Relaxed structures: CsRbCa2Sb2

In CsRbCa2Sb2, a fraction x of the Rb atoms was replaced by K. Every composition used one cell of 12 atoms with 2 of these sites, and the atoms and the lattice relaxed.

CsRbCa2Sb2 (P4mm), relaxed in SCAN+rVV10 (VASP):
{"group": "P4mm", "cell": {"a": 5.4, "c": 8.605}, "sites": [["Ca", "2c", 0, 0.5, 0.636], ["Cs", "1a", 0, 0, 0.0032], ["Rb", "1b", 0.5, 0.5, 0.272], ["Sb", "1a", 0, 0, 0.4452], ["Sb", "1b", 0.5, 0.5, 0.8284]]}

CsRbCa2Sb2 (P4mm), relaxed in optB88-vdW (CP2K):
{"group": "P4mm", "cell": {"a": 5.397, "c": 8.678}, "sites": [["Ca", "2c", 0, 0.5, 0.6358], ["Cs", "1a", 0, 0, 0.0029], ["Rb", "1b", 0.5, 0.5, 0.273], ["Sb", "1a", 0, 0, 0.4441], ["Sb", "1b", 0.5, 0.5, 0.8291]]}

Cs2KRbCa4Sb4 (I4mm), relaxed in PBEsol (VASP):
{"group": "I4mm", "cell": {"a": 7.569, "c": 16.978}, "sites": [["Ca", "8c", 0.2497, 0.2497, 0.8179], ["Cs", "4b", 0, 0.5, 0.0008], ["K", "2a", 0, 0, 0.1383], ["Rb", "2a", 0, 0, 0.6357], ["Sb", "2a", 0, 0, 0.4142], ["Sb", "2a", 0, 0, 0.9167], ["Sb", "4b", 0, 0.5, 0.2213]]}

Cs2KRbCa4Sb4 (I4mm), relaxed in LDA (our DFT code):
{"group": "I4mm", "cell": {"a": 7.442, "c": 16.624}, "sites": [["Ca", "8c", 0.2496, 0.2496, 0.818], ["Cs", "4b", 0, 0.5, 0.0005], ["K", "2a", 0, 0, 0.1381], ["Rb", "2a", 0, 0, 0.6356], ["Sb", "2a", 0, 0, 0.415], ["Sb", "2a", 0, 0, 0.9178], ["Sb", "4b", 0, 0.5, 0.2207]]}

Cs2KRbCa4Sb4 (I4mm), relaxed in SCAN+rVV10 (VASP):
{"group": "I4mm", "cell": {"a": 7.622, "c": 17.111}, "sites": [["Ca", "8c", 0.2495, 0.2495, 0.8178], ["Cs", "4b", 0, 0.5, 0.0017], ["K", "2a", 0, 0, 0.1379], ["Rb", "2a", 0, 0, 0.6345], ["Sb", "2a", 0, 0, 0.4134], ["Sb", "2a", 0, 0, 0.9166], ["Sb", "4b", 0, 0.5, 0.2218]]}

Cs2KRbCa4Sb4 (I4mm), relaxed in optB88-vdW (CP2K):
{"group": "I4mm", "cell": {"a": 7.616, "c": 17.254}, "sites": [["Ca", "8c", 0.2497, 0.2497, 0.8178], ["Cs", "4b", 0, 0.5, 0.0015], ["K", "2a", 0, 0, 0.138], ["Rb", "2a", 0, 0, 0.6352], ["Sb", "2a", 0, 0, 0.4142], ["Sb", "2a", 0, 0, 0.9168], ["Sb", "4b", 0, 0.5, 0.2212]]}

CsKCa2Sb2 (P4mm), relaxed in optB88-vdW (CP2K):
{"group": "P4mm", "cell": {"a": 5.374, "c": 8.573}, "sites": [["Ca", "2c", 0, 0.5, 0.6354], ["Cs", "1b", 0.5, 0.5, 0.0029], ["K", "1a", 0, 0, 0.2729], ["Sb", "1a", 0, 0, 0.8331], ["Sb", "1b", 0.5, 0.5, 0.4409]]}
